Relaxed structures: AgZn2InSe4

Biaxial strain was applied to AgZn2InSe4 in the (001) plane. Positive strain is tensile. The atoms and the rest of the lattice relaxed, so that the only stress is the imposed one.

AgZn2InSe4 (I-42m), relaxed in HSE06 (our DFT code):
{"group": "I-42m", "cell": {"a": 5.898, "c": 11.761}, "sites": [["Ag", "2a", 0, 0, 0], ["In", "2b", 0, 0, 0.5], ["Se", "8i", 0.2466, 0.2466, 0.6345], ["Zn", "4d", 0, 0.5, 0.25]]}

AgZn2InSe4 (I-42m), relaxed in SCAN0 (VASP):
{"group": "I-42m", "cell": {"a": 5.841, "c": 11.647}, "sites": [["Ag", "2a", 0, 0, 0], ["In", "2b", 0, 0, 0.5], ["Se", "8i", 0.2463, 0.2463, 0.6349], ["Zn", "4d", 0, 0.5, 0.25]]}

AgZn2InSe4 (I-42m), relaxed in AM05 (SIESTA):
{"group": "I-42m", "cell": {"a": 5.894, "c": 11.802}, "sites": [["Ag", "2a", 0, 0, 0], ["In", "2b", 0, 0, 0.5], ["Se", "8i", 0.25, 0.25, 0.6344], ["Zn", "4d", 0, 0.5, 0.25]]}

AgZn2InSe4 (I-42m), -1.5% biaxial strain in the (001) plane, relaxed in HSE06 (our DFT code):
{"group": "I-42m", "cell": {"a": 5.809, "c": 11.981}, "sites": [["Ag", "2a", 0, 0, 0], ["In", "2b", 0, 0, 0.5], ["Se", "8i", 0.2472, 0.2472, 0.6344], ["Zn", "4d", 0, 0.5, 0.25]]}

AgZn2InSe4 (I-42m), -1.5% biaxial strain in the (001) plane, relaxed in PBEsol (our DFT code):
{"group": "I-42m", "cell": {"a": 5.73, "c": 11.906}, "sites": [["Ag", "2a", 0, 0, 0], ["In", "2b", 0, 0, 0.5], ["Se", "8i", 0.2488, 0.2488, 0.1348], ["Zn", "4d", 0, 0.5, 0.25]]}

AgZn2InSe4 (I-42m), -1.5% biaxial strain in the (001) plane, relaxed in r2SCAN (our DFT code):
{"group": "I-42m", "cell": {"a": 5.776, "c": 11.979}, "sites": [["Ag", "2a", 0, 0, 0], ["In", "2b", 0, 0, 0.5], ["Se", "8i", 0.2484, 0.2484, 0.6352], ["Zn", "4d", 0, 0.5, 0.25]]}

AgZn2InSe4 (I-42m), -1.5% biaxial strain in the (001) plane, relaxed in SCAN0 (VASP):
{"group": "I-42m", "cell": {"a": 5.753, "c": 11.876}, "sites": [["Ag", "2a", 0, 0, 0], ["In", "2b", 0, 0, 0.5], ["Se", "8i", 0.2468, 0.2468, 0.6348], ["Zn", "4d", 0, 0.5, 0.25]]}

AgZn2InSe4 (I-42m), -3% biaxial strain in the (001) plane, relaxed in HSE06 (our DFT code):
{"group": "I-42m", "cell": {"a": 5.721, "c": 12.198}, "sites": [["Ag", "2a", 0, 0, 0], ["In", "2b", 0, 0, 0.5], ["Se", "8i", 0.2477, 0.2477, 0.6343], ["Zn", "4d", 0, 0.5, 0.25]]}

AgZn2InSe4 (I-42m), -3% biaxial strain in the (001) plane, relaxed in PBEsol (our DFT code):
{"group": "I-42m", "cell": {"a": 5.643, "c": 12.131}, "sites": [["Ag", "2a", 0, 0, 0], ["In", "2b", 0, 0, 0.5], ["Se", "8i", 0.2484, 0.2484, 0.1347], ["Zn", "4d", 0, 0.5, 0.25]]}

AgZn2InSe4 (I-42m), -3% biaxial strain in the (001) plane, relaxed in r2SCAN (our DFT code):
{"group": "I-42m", "cell": {"a": 5.688, "c": 12.202}, "sites": [["Ag", "2a", 0, 0, 0], ["In", "2b", 0, 0, 0.5], ["Se", "8i", 0.2489, 0.2489, 0.6351], ["Zn", "4d", 0, 0.5, 0.25]]}

AgZn2InSe4 (I-42m), -3% biaxial strain in the (001) plane, relaxed in SCAN0 (VASP):
{"group": "I-42m", "cell": {"a": 5.666, "c": 12.095}, "sites": [["Ag", "2a", 0, 0, 0], ["In", "2b", 0, 0, 0.5], ["Se", "8i", 0.2473, 0.2473, 0.6347], ["Zn", "4d", 0, 0.5, 0.25]]}

AgZn2InSe4 (I-42m), -4.5% biaxial strain in the (001) plane, relaxed in HSE06 (our DFT code):
{"group": "I-42m", "cell": {"a": 5.633, "c": 12.411}, "sites": [["Ag", "2a", 0, 0, 0], ["In", "2b", 0, 0, 0.5], ["Se", "8i", 0.2482, 0.2482, 0.6343], ["Zn", "4d", 0, 0.5, 0.25]]}

AgZn2InSe4 (I-42m), -4.5% biaxial strain in the (001) plane, relaxed in PBEsol (our DFT code):
{"group": "I-42m", "cell": {"a": 5.556, "c": 12.353}, "sites": [["Ag", "2a", 0, 0, 0], ["In", "2b", 0, 0, 0.5], ["Se", "8i", 0.248, 0.248, 0.1347], ["Zn", "4d", 0, 0.5, 0.25]]}

AgZn2InSe4 (I-42m), -4.5% biaxial strain in the (001) plane, relaxed in r2SCAN (our DFT code):
{"group": "I-42m", "cell": {"a": 5.6, "c": 12.42}, "sites": [["Ag", "2a", 0, 0, 0], ["In", "2b", 0, 0, 0.5], ["Se", "8i", 0.2494, 0.2494, 0.6351], ["Zn", "4d", 0, 0.5, 0.25]]}

AgZn2InSe4 (I-42m), -4.5% biaxial strain in the (001) plane, relaxed in SCAN0 (VASP):
{"group": "I-42m", "cell": {"a": 5.578, "c": 12.322}, "sites": [["Ag", "2a", 0, 0, 0], ["In", "2b", 0, 0, 0.5], ["Se", "8i", 0.2478, 0.2478, 0.6346], ["Zn", "4d", 0, 0.5, 0.25]]}

AgZn2InSe4 (I-42m), -4.5% biaxial strain in the (001) plane, relaxed in AM05 (SIESTA):
{"group": "I-42m", "cell": {"a": 5.629, "c": 12.477}, "sites": [["Ag", "2a", 0, 0, 0], ["In", "2b", 0, 0, 0.5], ["Se", "8i", 0.2486, 0.2486, 0.1343], ["Zn", "4d", 0, 0.5, 0.25]]}

AgZn2InSe4 (I-42m), -4.5% biaxial strain in the (001) plane, other dimensions held, relaxed in HSE06 (our DFT code):
{"group": "I-42m", "cell": {"a": 5.633, "c": 11.761}, "sites": [["Ag", "2a", 0, 0, 0], ["In", "2b", 0, 0, 0.5], ["Se", "8i", 0.249, 0.249, 0.6348], ["Zn", "4d", 0, 0.5, 0.25]]}

AgZn2InSe4 (I-42m), -4.5% biaxial strain in the (001) plane, other dimensions held, relaxed in PBEsol (our DFT code):
{"group": "I-42m", "cell": {"a": 5.556, "c": 11.677}, "sites": [["Ag", "2a", 0, 0, 0], ["In", "2b", 0, 0, 0.5], ["Se", "8i", 0.2478, 0.2478, 0.1353], ["Zn", "4d", 0, 0.5, 0.25]]}

AgZn2InSe4 (I-42m), -4.5% biaxial strain in the (001) plane, other dimensions held, relaxed in r2SCAN (our DFT code):
{"group": "I-42m", "cell": {"a": 5.6, "c": 11.753}, "sites": [["Ag", "2a", 0, 0, 0], ["In", "2b", 0, 0, 0.5], ["Se", "8i", 0.2499, 0.2499, 0.6356], ["Zn", "4d", 0, 0.5, 0.25]]}

AgZn2InSe4 (I-42m), -4.5% biaxial strain in the (001) plane, other dimensions held, relaxed in SCAN0 (VASP):
{"group": "I-42m", "cell": {"a": 5.578, "c": 11.647}, "sites": [["Ag", "2a", 0, 0, 0], ["In", "2b", 0, 0, 0.5], ["Se", "8i", 0.2488, 0.2488, 0.635], ["Zn", "4d", 0, 0.5, 0.25]]}
